Relaxed structures: AgAl7

Films of AgAl7 with (11-20) faces were cut to different thicknesses. Each has the bulk's composition, and bare surfaces. Indices refer to the conventional cell of the ordered crystal (R-3m). On the cubic axes of the simpler crystal in which Al and Ag aren't told apart, (11-20) is of the type {110}. The in-plane lattice was held at the bulk's, and all atoms relaxed.

AgAl7 (R-3m), relaxed in r2SCAN:
{"group": "R-3m", "cell": {"a": 2.848, "c": 54.973}, "sites": [["Ag", "3a", 0, 0, 0], ["Al", "3b", 0, 0, 0.5], ["Al", "6c", 0, 0, 0.125], ["Al", "6c", 0, 0, 0.2499], ["Al", "6c", 0, 0, 0.375]]}

AgAl7 (R-3m), relaxed in PBEsol:
{"group": "R-3m", "cell": {"a": 2.863, "c": 54.801}, "sites": [["Ag", "3a", 0, 0, 0], ["Al", "3b", 0, 0, 0.5], ["Al", "6c", 0, 0, 0.1248], ["Al", "6c", 0, 0, 0.2504], ["Al", "6c", 0, 0, 0.3744]]}

AgAl7 (R-3m), relaxed in r2SCAN+D3(BJ)-ATM:
{"group": "R-3m", "cell": {"a": 2.834, "c": 54.748}, "sites": [["Ag", "3a", 0, 0, 0], ["Al", "3b", 0, 0, 0.5], ["Al", "6c", 0, 0, 0.125], ["Al", "6c", 0, 0, 0.2499], ["Al", "6c", 0, 0, 0.375]]}

The (11-20) surface of AgAl7 (R-3m), 4.3 Å film, relaxed in r2SCAN:
24
Lattice="18.4008 0.0267 0 -0.4478 4.9119 0 0 0 15.8705" pbc="T T F"
Al 16.084 0.632 6.518
Al 4.406 1.185 6.548
Al 11.371 1.872 6.538
Ag -0.224 2.456 6.47
Al 6.582 3.067 6.538
Al 13.547 3.754 6.548
Al 1.869 4.307 6.518
Al 9.2 0.013 6.567
Ag 0 0 7.935
Al 6.779 0.602 7.935
Al 13.77 1.287 7.935
Al 2.054 1.847 7.935
Al 8.976 2.469 7.935
Al 15.899 3.091 7.935
Al 4.183 3.651 7.935
Al 11.174 4.336 7.935
Al 9.2 0.013 9.303
Al 4.406 1.185 9.323
Al 11.371 1.872 9.332
Al 6.582 3.067 9.332
Al 13.547 3.754 9.323
Al 16.084 0.632 9.352
Ag -0.224 2.456 9.4
Al 1.869 4.307 9.352

The (11-20) surface of AgAl7 (R-3m), 4.3 Å film, relaxed in PBEsol:
24
Lattice="18.342 0.0127 0 -0.4502 4.9375 0 0 0 15.8705" pbc="T T F"
Al 16.067 0.661 6.503
Al 4.363 1.158 6.54
Al 11.35 1.892 6.526
Ag -0.225 2.469 6.495
Al 6.542 3.058 6.526
Al 13.529 3.793 6.54
Al 1.825 4.289 6.503
Al 9.171 0.006 6.561
Ag 0 0 7.935
Al 6.741 0.579 7.935
Al 13.752 1.316 7.935
Al 2.012 1.82 7.935
Al 8.946 2.475 7.935
Al 15.88 3.131 7.935
Al 4.14 3.634 7.935
Al 11.151 4.371 7.935
Al 9.171 0.006 9.31
Al 4.363 1.158 9.33
Al 11.35 1.892 9.344
Al 6.542 3.058 9.344
Al 13.529 3.793 9.33
Al 16.067 0.661 9.367
Ag -0.225 2.469 9.375
Al 1.825 4.289 9.367

The (11-20) surface of AgAl7 (R-3m), 5.7 Å film, relaxed in r2SCAN:
32
Lattice="18.4008 0.0267 0 -0.4478 4.9119 0 0 0 17.3057" pbc="T T F"
Ag -0.224 2.456 6.522
Al 9.2 0.013 6.572
Al 16.054 0.595 6.597
Al 4.478 1.194 6.593
Al 11.351 1.895 6.602
Al 6.602 3.044 6.602
Al 13.475 3.744 6.593
Al 1.898 4.343 6.597
Ag 0 0 7.764
Al 6.829 0.586 7.897
Al 13.741 1.27 7.906
Al 2.078 1.862 7.875
Al 8.976 2.469 7.89
Al 15.875 3.076 7.875
Al 4.212 3.668 7.906
Al 11.124 4.353 7.897
Al 9.2 0.013 9.415
Al 16.099 0.62 9.431
Al 4.436 1.212 9.4
Al 11.348 1.897 9.409
Al 6.605 3.042 9.409
Al 13.517 3.726 9.4
Al 1.854 4.318 9.431
Ag -0.224 2.456 9.541
Al 6.826 0.588 10.704
Al 13.699 1.289 10.713
Al 2.122 1.887 10.708
Al 8.976 2.469 10.734
Al 15.831 3.051 10.708
Al 4.254 3.65 10.713
Al 11.127 4.351 10.704
Ag 0 0 10.783

The (11-20) surface of AgAl7 (R-3m), 5.7 Å film, relaxed in PBEsol:
32
Lattice="18.342 0.0127 0 -0.4502 4.9375 0 0 0 17.3057" pbc="T T F"
Al 9.171 0.006 6.55
Al 16.034 0.643 6.581
Al 4.44 1.151 6.573
Al 11.325 1.925 6.584
Ag -0.225 2.469 6.554
Al 6.567 3.025 6.584
Al 13.452 3.799 6.573
Al 1.858 4.307 6.581
Ag 0 0 7.768
Al 6.797 0.557 7.895
Al 13.714 1.311 7.905
Al 2.045 1.822 7.873
Al 8.946 2.475 7.892
Al 15.847 3.128 7.873
Al 4.178 3.639 7.905
Al 11.095 4.394 7.895
Al 9.171 0.006 9.414
Al 16.072 0.66 9.433
Al 4.403 1.17 9.4
Al 11.32 1.925 9.411
Al 6.572 3.025 9.411
Al 13.489 3.78 9.4
Al 1.82 4.291 9.433
Ag -0.225 2.469 9.538
Al 6.792 0.557 10.721
Al 13.677 1.33 10.733
Al 2.083 1.838 10.725
Al 15.809 3.112 10.725
Al 4.214 3.62 10.733
Al 11.1 4.394 10.721
Ag 0 0 10.751
Al 8.946 2.475 10.755

The (11-20) surface of AgAl7 (R-3m), 7.2 Å film, relaxed in r2SCAN:
40
Lattice="18.4008 0.0267 0 -0.4478 4.9119 0 0 0 18.7409" pbc="T T F"
Ag -0.224 2.456 6.449
Al 16.057 0.684 6.571
Al 4.488 1.228 6.636
Al 13.465 3.711 6.636
Al 1.896 4.255 6.571
Al 9.2 0.013 6.655
Al 11.363 1.859 6.651
Al 6.59 3.08 6.651
Ag 0 0 7.813
Al 2.083 1.84 7.915
Al 15.87 3.099 7.915
Al 6.824 0.62 7.98
Al 13.737 1.254 7.967
Al 8.976 2.469 7.961
Al 4.216 3.684 7.967
Al 11.129 4.318 7.98
Al 9.2 0.013 9.37
Al 16.085 0.668 9.37
Al 4.44 1.247 9.37
Al 11.348 1.867 9.37
Ag -0.224 2.456 9.37
Al 6.604 3.072 9.37
Al 13.513 3.692 9.37
Al 1.868 4.271 9.37
Al 6.824 0.62 10.761
Al 13.737 1.254 10.774
Al 2.083 1.84 10.826
Al 8.976 2.469 10.78
Al 15.87 3.099 10.826
Al 4.216 3.684 10.774
Al 11.129 4.318 10.761
Ag 0 0 10.928
Al 9.2 0.013 12.086
Al 4.488 1.228 12.104
Al 11.363 1.859 12.09
Al 6.59 3.08 12.09
Al 13.465 3.711 12.104
Al 16.057 0.684 12.17
Al 1.896 4.255 12.17
Ag -0.224 2.456 12.292

The (11-20) surface of AgAl7 (R-3m), 7.2 Å film, relaxed in PBEsol:
40
Lattice="18.342 0.0127 0 -0.4502 4.9375 0 0 0 18.7409" pbc="T T F"
Ag -0.225 2.469 6.486
Al 9.171 0.006 6.634
Al 16.034 0.711 6.552
Al 4.452 1.193 6.614
Al 11.341 1.873 6.628
Al 6.551 3.077 6.628
Al 13.44 3.757 6.614
Al 1.858 4.239 6.552
Ag 0 0 7.826
Al 2.045 1.816 7.9
Al 8.946 2.475 7.944
Al 15.847 3.134 7.9
Al 6.792 0.602 7.969
Al 13.716 1.288 7.957
Al 4.175 3.662 7.957
Al 11.1 4.348 7.969
Al 9.171 0.006 9.37
Al 16.061 0.688 9.37
Al 4.399 1.217 9.37
Al 11.318 1.885 9.37
Ag -0.225 2.469 9.37
Al 6.574 3.065 9.37
Al 13.492 3.733 9.37
Al 1.831 4.262 9.37
Al 6.792 0.602 10.772
Al 13.716 1.288 10.784
Al 2.045 1.816 10.841
Al 8.946 2.475 10.797
Al 15.847 3.134 10.841
Al 4.175 3.662 10.784
Al 11.1 4.348 10.772
Ag 0 0 10.915
Al 9.171 0.006 12.107
Al 4.452 1.193 12.127
Al 11.341 1.873 12.113
Al 6.551 3.077 12.113
Al 13.44 3.757 12.127
Al 16.034 0.711 12.189
Al 1.858 4.239 12.189
Ag -0.225 2.469 12.255

The (11-20) surface of AgAl7 (R-3m), 7.2 Å film, relaxed in r2SCAN+D3(BJ)-ATM:
40
Lattice="18.3254 0.0277 0 -0.4457 4.8885 0 0 0 18.7409" pbc="T T F"
Ag -0.223 2.444 6.449
Al 15.992 0.682 6.57
Al 4.468 1.218 6.636
Al 13.412 3.698 6.636
Al 1.888 4.234 6.57
Al 9.163 0.014 6.656
Al 11.316 1.854 6.652
Al 6.564 3.062 6.652
Ag 0 0 7.824
Al 2.074 1.83 7.919
Al 15.806 3.086 7.919
Al 6.796 0.615 7.983
Al 13.68 1.252 7.97
Al 8.94 2.458 7.966
Al 4.2 3.664 7.97
Al 11.084 4.301 7.983
Al 9.163 0.014 9.37
Al 16.02 0.665 9.37
Al 4.42 1.237 9.37
Al 11.301 1.861 9.37
Ag -0.223 2.444 9.37
Al 6.578 3.055 9.37
Al 13.46 3.679 9.37
Al 1.86 4.251 9.37
Al 6.796 0.615 10.757
Al 13.68 1.252 10.771
Al 2.074 1.83 10.822
Al 8.94 2.458 10.775
Al 15.806 3.086 10.822
Al 4.2 3.664 10.771
Al 11.084 4.301 10.757
Ag 0 0 10.917
Al 9.163 0.014 12.085
Al 4.468 1.218 12.105
Al 11.316 1.854 12.089
Al 6.564 3.062 12.089
Al 13.412 3.698 12.105
Al 15.992 0.682 12.171
Al 1.888 4.234 12.171
Ag -0.223 2.444 12.292
